Relaxed structures: YbCu4In

One point defect at a time was put into YbCu4In: Yb vacancy; In-on-Yb antisite. The perfect cell has 24 atoms. Its lattice was held, and the atoms relaxed.

YbCu4In (F-43m), relaxed in r2SCAN:
{"group": "F-43m", "cell": {"a": 7.154}, "sites": [["Cu", "16e", 0.1245, 0.1245, 0.6245], ["In", "4c", 0.25, 0.25, 0.25], ["Yb", "4a", 0, 0, 0]]}

YbCu4In (F-43m), relaxed in PBEsol:
{"group": "F-43m", "cell": {"a": 7.108}, "sites": [["Cu", "16e", 0.1246, 0.1246, 0.6246], ["In", "4c", 0.25, 0.25, 0.25], ["Yb", "4a", 0, 0, 0]]}

A neutral Yb vacancy in YbCu4In (F-43m), 24-atom cell, relaxed in r2SCAN:
{"group": "P-43m", "cell": {"a": 7.154}, "sites": [["Cu", "4e", 0.3768, 0.3768, 0.6232], ["Cu", "12i", 0.1256, 0.1256, 0.6238], ["In", "4e", 0.2266, 0.2266, 0.2266], ["Yb", "3c", 0, 0.5, 0.5]]}

A neutral Yb vacancy in YbCu4In (F-43m), 24-atom cell, relaxed in PBEsol:
{"group": "P-43m", "cell": {"a": 7.108}, "sites": [["Cu", "4e", 0.3767, 0.3767, 0.6233], ["Cu", "12i", 0.1258, 0.1258, 0.6237], ["In", "4e", 0.2267, 0.2267, 0.2267], ["Yb", "3c", 0, 0.5, 0.5]]}

A neutral In-on-Yb antisite in YbCu4In (F-43m), 24-atom cell, relaxed in r2SCAN:
{"group": "P-43m", "cell": {"a": 7.154}, "sites": [["Cu", "4e", 0.3751, 0.3751, 0.6249], ["Cu", "12i", 0.1236, 0.1236, 0.6269], ["In", "1a", 0, 0, 0], ["In", "4e", 0.2469, 0.2469, 0.2469], ["Yb", "3c", 0, 0.5, 0.5]]}

A neutral In-on-Yb antisite in YbCu4In (F-43m), 24-atom cell, relaxed in PBEsol:
{"group": "P-43m", "cell": {"a": 7.108}, "sites": [["Cu", "4e", 0.375, 0.375, 0.625], ["Cu", "12i", 0.1238, 0.1238, 0.6264], ["In", "1a", 0, 0, 0], ["In", "4e", 0.2476, 0.2476, 0.2476], ["Yb", "3c", 0, 0.5, 0.5]]}
